Relaxed structures: Sn3N4

In Sn3N4, every N atom was replaced by P, As or Sb. Each began in the structure of Sn3N4, and the atoms and the lattice relaxed within its symmetry.

Sn3Sb4 (P63/m), unstable to distortion according to a learned potential, relaxed in PBEsol:
{"group": "P6_3/m", "cell": {"a": 9.874, "c": 4.581}, "sites": [["Sb", "2d", "1/3", "2/3", 0.75], ["Sb", "6h", 0.0894, 0.4717, 0.25], ["Sn", "6h", 0.1161, 0.2568, 0.75]]}
